Relaxed structures: Ti3Fe4Ga

In Ti3Fe4Ga, every Ga atom was replaced by In or Sn. Each began in the structure of Ti3Fe4Ga, and the atoms and the lattice relaxed within its symmetry.

Ti3Fe4Ga (P4/mmm), relaxed in SCAN (VASP):
{"group": "P4/mmm", "cell": {"a": 2.935, "c": 11.509}, "sites": [["Fe", "2h", 0.5, 0.5, 0.125], ["Fe", "2h", 0.5, 0.5, 0.3748], ["Ga", "1b", 0, 0, 0.5], ["Ti", "1a", 0, 0, 0], ["Ti", "2g", 0, 0, 0.2555]]}

Ti3Fe4In (P4/mmm), relaxed in PBEsol (VASP):
{"group": "P4/mmm", "cell": {"a": 2.945, "c": 11.892}, "sites": [["Fe", "2h", 0.5, 0.5, 0.1197], ["Fe", "2h", 0.5, 0.5, 0.3558], ["In", "1b", 0, 0, 0.5], ["Ti", "1a", 0, 0, 0], ["Ti", "2g", 0, 0, 0.2462]]}

Ti3Fe4Sn (P4/mmm), relaxed in PBEsol (VASP):
{"group": "P4/mmm", "cell": {"a": 2.963, "c": 11.745}, "sites": [["Fe", "2h", 0.5, 0.5, 0.1218], ["Fe", "2h", 0.5, 0.5, 0.3631], ["Sn", "1b", 0, 0, 0.5], ["Ti", "1a", 0, 0, 0], ["Ti", "2g", 0, 0, 0.2467]]}

Ti3Fe4Sn (P4/mmm), relaxed in SCAN (VASP):
{"group": "P4/mmm", "cell": {"a": 2.99, "c": 11.765}, "sites": [["Fe", "2h", 0.5, 0.5, 0.1227], ["Fe", "2h", 0.5, 0.5, 0.3633], ["Sn", "1b", 0, 0, 0.5], ["Ti", "1a", 0, 0, 0], ["Ti", "2g", 0, 0, 0.2463]]}

Ti3Fe4Sn (P4/mmm), held on the lattice of Ti3Fe4Ga, relaxed in r2SCAN (VASP):
{"group": "P4/mmm", "cell": {"a": 2.93, "c": 11.554}, "sites": [["Fe", "2h", 0.5, 0.5, 0.1226], ["Fe", "2h", 0.5, 0.5, 0.3649], ["Sn", "1b", 0, 0, 0.5], ["Ti", "1a", 0, 0, 0], ["Ti", "2g", 0, 0, 0.247]]}

Ti3Fe4Sn (P4/mmm), held on the lattice of Ti3Fe4Ga, relaxed in PBEsol (VASP):
{"group": "P4/mmm", "cell": {"a": 2.91, "c": 11.46}, "sites": [["Fe", "2h", 0.5, 0.5, 0.1219], ["Fe", "2h", 0.5, 0.5, 0.3636], ["Sn", "1b", 0, 0, 0.5], ["Ti", "1a", 0, 0, 0], ["Ti", "2g", 0, 0, 0.2468]]}
